Relaxed structures: AgInP2Se6

Sheets with different numbers of (0001) layers were taken from layered AgInP2Se6, stacked as in the bulk. Each sheet stands free in vacuum, and its atoms and in-plane lattice relaxed.

AgInP2Se6 (P-31c), relaxed in HSE06+D3 (VASP):
{"group": "P-31c", "cell": {"a": 6.5, "c": 13.687}, "sites": [["Ag", "2c", "1/3", "2/3", 0.25], ["In", "2a", 0, 0, 0.25], ["P", "4f", "1/3", "2/3", 0.6681], ["Se", "12i", 0.0203, 0.3378, 0.6213]]}

A sheet of AgInP2Se6 (P-31c), 1 layer, relaxed in HSE06+D3 (VASP):
10
Lattice="6.5042 0 0 -3.2521 5.6328 0 0 0 16.6156" pbc="T T F"
Se 2.128 0.118 6.543
Se 5.338 1.784 6.543
Se 2.29 3.731 6.543
P 3.252 1.878 7.186
In 0 0 8.308
Ag 0 3.755 8.308
P 3.252 1.878 9.43
Se 4.377 0.118 10.072
Se 1.166 1.784 10.072
Se 4.214 3.731 10.072

A sheet of AgInP2Se6 (P-31c), 1 layer, relaxed in rVV10 (our DFT code):
10
Lattice="6.6023 0 0 -3.3011 5.7177 0 0 0 16.6156" pbc="T T F"
Se 2.173 0.091 6.502
Se 5.437 1.837 6.502
Se 2.293 3.79 6.502
P 3.301 1.906 7.152
In 0 0 8.308
Ag 0 3.812 8.308
P 3.301 1.906 9.464
Se 4.429 0.091 10.113
Se 1.165 1.837 10.113
Se 4.309 3.79 10.113

A sheet of AgInP2Se6 (P-31c), 1 layer, relaxed in r2SCAN+D3(BJ) (our DFT code):
10
Lattice="6.4929 0 0 -3.2464 5.623 0 0 0 16.6156" pbc="T T F"
Se 2.134 0.097 6.542
Se 5.342 1.799 6.542
Se 2.263 3.727 6.542
P 3.246 1.874 7.177
In 0 0 8.308
Ag 0 3.749 8.308
P 3.246 1.874 9.439
Se 4.359 0.097 10.074
Se 1.151 1.799 10.074
Se 4.229 3.727 10.074

A sheet of AgInP2Se6 (P-31c), 2 layers, relaxed in HSE06+D3 (VASP):
20
Lattice="6.5036 0 0 -3.2518 5.6323 0 0 0 23.2616" pbc="T T F"
Se 2.159 0.097 6.443
Se 5.34 1.821 6.443
Se 2.256 3.714 6.443
P 3.252 1.877 7.078
In 0 0 8.16
Ag 0 3.755 8.341
P 3.252 1.877 9.32
Se 4.405 0.138 9.969
Se 1.169 1.749 9.969
Se 4.182 3.746 9.969
Se -0.93 1.886 13.293
Se 2.083 3.884 13.293
Se -1.153 5.495 13.293
P 0 3.755 13.941
Ag 3.252 1.877 14.921
In 0 0 15.101
P 0 3.755 16.183
Se 0.996 1.918 16.818
Se -2.089 3.811 16.818
Se 1.093 5.536 16.818

A sheet of AgInP2Se6 (P-31c), 2 layers, relaxed in rVV10 (our DFT code):
20
Lattice="6.6114 0 0 -3.3057 5.7256 0 0 0 23.2616" pbc="T T F"
Se 2.204 0.073 6.502
Se 5.446 1.872 6.502
Se 2.267 3.78 6.502
P 3.306 1.909 7.138
In 0 0 8.274
Ag 0 3.817 8.396
P 3.306 1.909 9.45
Se 4.453 0.105 10.116
Se 1.17 1.817 10.116
Se 4.294 3.804 10.116
Se -0.988 1.922 13.146
Se 2.135 3.909 13.146
Se -1.147 5.621 13.146
P 0 3.817 13.812
Ag 3.306 1.909 14.866
In 0 0 14.988
P 0 3.817 16.123
Se 1.039 1.945 16.759
Se -2.14 3.853 16.759
Se 1.101 5.652 16.759

A sheet of AgInP2Se6 (P-31c), 2 layers, relaxed in r2SCAN+D3(BJ) (our DFT code):
20
Lattice="6.4911 0 0 -3.2456 5.6215 0 0 0 23.2616" pbc="T T F"
Se 2.148 0.086 6.512
Se 5.343 1.817 6.512
Se 2.246 3.718 6.512
P 3.246 1.874 7.14
In 0 0 8.259
Ag 0 3.748 8.334
P 3.246 1.874 9.402
Se 4.368 0.103 10.044
Se 1.151 1.787 10.044
Se 4.218 3.731 10.044
Se -0.972 1.89 13.218
Se 2.095 3.834 13.218
Se -1.122 5.518 13.218
P 0 3.748 13.86
Ag 3.246 1.874 14.928
In 0 0 15.003
P 0 3.748 16.121
Se 1 1.903 16.75
Se -2.097 3.804 16.75
Se 1.098 5.536 16.75

A sheet of AgInP2Se6 (P-31c), 4 layers, relaxed in HSE06+D3 (VASP):
40
Lattice="6.5055 0 0 -3.2527 5.6339 0 0 0 36.5535" pbc="T T F"
Se 2.157 0.099 6.375
Se 5.341 1.818 6.375
Se 2.26 3.716 6.375
P 3.253 1.878 7.01
In 0 0 8.095
Ag 0 3.756 8.262
P 3.253 1.878 9.25
Se 4.405 0.137 9.898
Se 1.169 1.751 9.898
Se 4.184 3.746 9.898
Se -0.967 1.905 13.149
Se 2.086 3.844 13.149
Se -1.12 5.519 13.149
P 0 3.756 13.788
In 0 0 14.905
Ag 3.253 1.878 14.917
P 0 3.756 16.026
Se 0.962 1.903 16.666
Se -2.086 3.849 16.666
Se 1.123 5.516 16.666
Se 2.129 0.118 19.887
Se 5.339 1.785 19.887
Se 2.29 3.731 19.887
P 3.253 1.878 20.528
In 0 0 21.648
Ag 0 3.756 21.637
P 3.253 1.878 22.766
Se 4.372 0.115 23.404
Se 1.166 1.79 23.404
Se 4.219 3.729 23.404
Se -0.931 1.888 26.655
Se 2.083 3.883 26.655
Se -1.152 5.497 26.655
P 0 3.756 27.303
Ag 3.253 1.878 28.291
In 0 0 28.459
P 0 3.756 29.544
Se 0.992 1.918 30.178
Se -2.088 3.816 30.178
Se 1.096 5.535 30.178

A sheet of AgInP2Se6 (P-31c), 4 layers, relaxed in rVV10 (our DFT code):
40
Lattice="6.6211 0 0 -3.3106 5.7341 0 0 0 36.5535" pbc="T T F"
Se 2.213 0.072 6.567
Se 5.452 1.88 6.567
Se 2.267 3.782 6.567
P 3.311 1.911 7.201
In 0 0 8.33
Ag 0 3.823 8.472
P 3.311 1.911 9.511
Se 4.463 0.109 10.175
Se 1.173 1.814 10.175
Se 4.295 3.811 10.175
Se -1.022 1.942 13.17
Se 2.14 3.878 13.17
Se -1.118 5.648 13.17
P 0 3.823 13.823
In 0 0 14.969
Ag 3.311 1.911 14.99
P 0 3.823 16.131
Se 1.013 1.936 16.783
Se -2.141 3.889 16.783
Se 1.128 5.643 16.783
Se 2.183 0.091 19.771
Se 5.451 1.845 19.771
Se 2.298 3.798 19.771
P 3.311 1.911 20.423
In 0 0 21.584
Ag 0 3.823 21.564
P 3.311 1.911 22.73
Se 4.429 0.086 23.384
Se 1.171 1.856 23.384
Se 4.332 3.792 23.384
Se -0.985 1.923 26.378
Se 2.138 3.92 26.378
Se -1.153 5.625 26.378
P 0 3.823 27.042
Ag 3.311 1.911 28.081
In 0 0 28.224
P 0 3.823 29.352
Se 1.044 1.953 29.987
Se -2.141 3.854 29.987
Se 1.098 5.662 29.987

A sheet of AgInP2Se6 (P-31c), 4 layers, relaxed in r2SCAN+D3(BJ) (our DFT code):
40
Lattice="6.4904 0 0 -3.2452 5.6208 0 0 0 36.5535" pbc="T T F"
Se 2.157 0.08 6.47
Se 5.343 1.828 6.47
Se 2.236 3.713 6.47
P 3.245 1.874 7.097
In 0 0 8.203
Ag 0 3.747 8.324
P 3.245 1.874 9.359
Se 4.376 0.109 10
Se 1.151 1.776 10
Se 4.208 3.736 10
Se -0.993 1.9 13.167
Se 2.096 3.811 13.167
Se -1.103 5.531 13.167
P 0 3.747 13.802
In 0 0 14.926
Ag 3.245 1.874 14.948
P 0 3.747 16.063
Se 0.984 1.895 16.697
Se -2.096 3.821 16.697
Se 1.112 5.526 16.697
Se 2.133 0.095 19.856
Se 5.341 1.8 19.856
Se 2.261 3.726 19.856
P 3.245 1.874 20.491
In 0 0 21.628
Ag 0 3.747 21.606
P 3.245 1.874 22.751
Se 4.348 0.09 23.386
Se 1.149 1.81 23.386
Se 4.238 3.721 23.386
Se -0.963 1.885 26.553
Se 2.094 3.844 26.553
Se -1.131 5.512 26.553
P 0 3.747 27.195
Ag 3.245 1.874 28.23
In 0 0 28.351
P 0 3.747 29.457
Se 1.01 1.908 30.083
Se -2.098 3.793 30.083
Se 1.088 5.541 30.083
